Relaxed structures: InGa3N4

In InGa3N4, one N atom in 16 (site 1 of 4) was replaced by O or P. All runs used one cell of 32 atoms, in which the atoms and the lattice relaxed.

InGa3N4 (P3m1), relaxed in PBEsol (Quantum ESPRESSO):
{"group": "P3m1", "cell": {"a": 3.263, "c": 10.707}, "sites": [["Ga", "1b", "1/3", "2/3", 0.9996], ["Ga", "1c", "2/3", "1/3", 0.2393], ["Ga", "1c", "2/3", "1/3", 0.7601], ["In", "1b", "1/3", "2/3", 0.499], ["N", "1b", "1/3", "2/3", 0.2968], ["N", "1b", "1/3", "2/3", 0.8176], ["N", "1c", "2/3", "1/3", 0.0572], ["N", "1c", "2/3", "1/3", 0.5804]]}

O substituting for N (site 1 of 4) in InGa3N4 (P3m1), 1 in 16, relaxed in PBEsol (Quantum ESPRESSO):
{"group": "P3m1", "cell": {"a": 6.51, "c": 10.794}, "sites": [["Ga", "1a", 0, 0, 0.2267], ["Ga", "1a", 0, 0, 0.7617], ["Ga", "1b", "1/3", "2/3", 0.0018], ["Ga", "3d", 0.0002, 0.5001, 0.2407], ["Ga", "3d", 0.001, 0.5005, 0.7622], ["Ga", "3d", 0.3351, 0.1675, 0.9994], ["In", "1b", "1/3", "2/3", 0.5033], ["In", "3d", 0.3313, 0.1657, 0.5041], ["N", "1a", 0, 0, 0.9438], ["N", "1b", "1/3", "2/3", 0.1833], ["N", "1b", "1/3", "2/3", 0.7043], ["N", "3d", 0.001, 0.5005, 0.9434], ["N", "3d", 0.3339, 0.1669, 0.7055], ["N", "3d", 0.3353, 0.1677, 0.1812], ["N", "3d", 0.5008, 0.0017, 0.42], ["O", "1a", 0, 0, 0.4055]]}

P substituting for N (site 1 of 4) in InGa3N4 (P3m1), 1 in 16, relaxed in PBEsol (Quantum ESPRESSO):
{"group": "P3m1", "cell": {"a": 6.586, "c": 10.903}, "sites": [["Ga", "1a", 0, 0, 0.2075], ["Ga", "1a", 0, 0, 0.7626], ["Ga", "1b", "1/3", "2/3", 0.0047], ["Ga", "3d", 0.005, 0.5025, 0.7641], ["Ga", "3d", 0.3388, 0.1694, 0.9961], ["Ga", "3d", 0.5013, 0.0027, 0.241], ["In", "1b", "1/3", "2/3", 0.4956], ["In", "3d", 0.3559, 0.178, 0.5142], ["N", "1a", 0, 0, 0.9436], ["N", "1b", "1/3", "2/3", 0.1852], ["N", "1b", "1/3", "2/3", 0.7003], ["N", "3d", 0.0042, 0.5021, 0.9424], ["N", "3d", 0.3368, 0.1684, 0.7112], ["N", "3d", 0.3407, 0.1704, 0.1744], ["N", "3d", 0.5015, 0.003, 0.4196], ["P", "1a", 0, 0, 0.4113]]}

P substituting for N (site 1 of 4) in InGa3N4 (P3m1), 1 in 16, relaxed in r2SCAN (VASP):
{"group": "P3m1", "cell": {"a": 6.608, "c": 10.926}, "sites": [["Ga", "1a", 0, 0, 0.2086], ["Ga", "1a", 0, 0, 0.7633], ["Ga", "1b", "1/3", "2/3", 0.0045], ["Ga", "3d", 0.0044, 0.5022, 0.7644], ["Ga", "3d", 0.3387, 0.1693, 0.9965], ["Ga", "3d", 0.5013, 0.0027, 0.2406], ["In", "1b", "1/3", "2/3", 0.495], ["In", "3d", 0.3557, 0.1778, 0.5135], ["N", "1a", 0, 0, 0.9438], ["N", "1b", "1/3", "2/3", 0.1848], ["N", "1b", "1/3", "2/3", 0.7009], ["N", "3d", 0.0038, 0.5019, 0.9426], ["N", "3d", 0.3368, 0.1684, 0.7114], ["N", "3d", 0.3403, 0.1702, 0.1745], ["N", "3d", 0.5016, 0.0032, 0.4191], ["P", "1a", 0, 0, 0.4119]]}
